Computed properties of AuIn2SnBi (P3m1)

The starting structure is that of Au3In2 (P-3m1), with 1/3 of the Au replaced by Bi and 1/3 of the Au replaced by Sn in one ordered arrangement.

How was it computed?
Our DFT code relaxed the cell in r2SCAN, with our DFT code's soft PAW datasets, plane waves to 500 eV, Gaussian smearing of 0.1 eV. A copy was also relaxed with PBEsol (our DFT code) and the machine-learned potential SevenNet-l3i5.

Computing times, on virtual CPUs of a shared AMD EPYC server
Method | k-points | One run
r2SCAN (our DFT code) | 9×9×5 | 63 s on 1 CPU
r2SCAN (VASP) | 9×9×5 | not given
PBEsol (our DFT code) | 9×9×5 | 42 s on 1 CPU
r2SCAN+SOC (our DFT code) | 9×9×5 | 2.2 min on 1 CPU
TM (VASP) | 9×9×5 | not given
HSE06 (our DFT code) | 9×9×5 | 70 s on 6 CPUs
SevenNet-l3i5 | n/a | under 1 s on 1 CPU
One run is the wall time to compute the 5-atom cell from scratch, at fixed geometry with those k-points, plus any analysis of its bands, orbitals and charges, which differs between methods.

The density of states is a broadened average over interpolated bands, and can be 20% or more from the value at the Fermi level itself.

Where are the atoms?
data_AuIn2SnBi
_symmetry_space_group_name_H-M 'P3m1'
_symmetry_Int_Tables_number 156
_cell_length_a 4.535
_cell_length_b 4.535
_cell_length_c 7.675
_cell_angle_alpha 90
_cell_angle_beta 90
_cell_angle_gamma 120
loop_
_atom_site_label
_atom_site_fract_x
_atom_site_fract_y
_atom_site_fract_z
In1 0.3333 0.6667 0.401
In2 0 0 0.6455
Sn1 0 0 0.2239
Au1 0.3333 0.6667 0.7687
Bi1 0.6667 0.3333 0.9608

What is known of its stability?
At 0 K, PBEsol finds no imaginary vibration at the zone centre, though SevenNet-l3i5 finds almost no stiffness against one strain.

What does the calculation predict?
Formation energy (eV/atom): r2SCAN gives −0.044, PBEsol gives −0.047, SevenNet-l3i5 gives −0.068
Volume per atom (Å³): r2SCAN gives 27.35, PBEsol gives 26.67, SevenNet-l3i5 gives 28.21
Bulk modulus (GPa): PBEsol gives 57
Density of states at E_F (states/eV per atom): r2SCAN gives 0.45, PBEsol gives 0.47
Highest phonon at Γ (cm⁻¹): PBEsol gives 135, SevenNet-l3i5 gives 113

It has no band gap in r2SCAN. It has none in HSE06 either.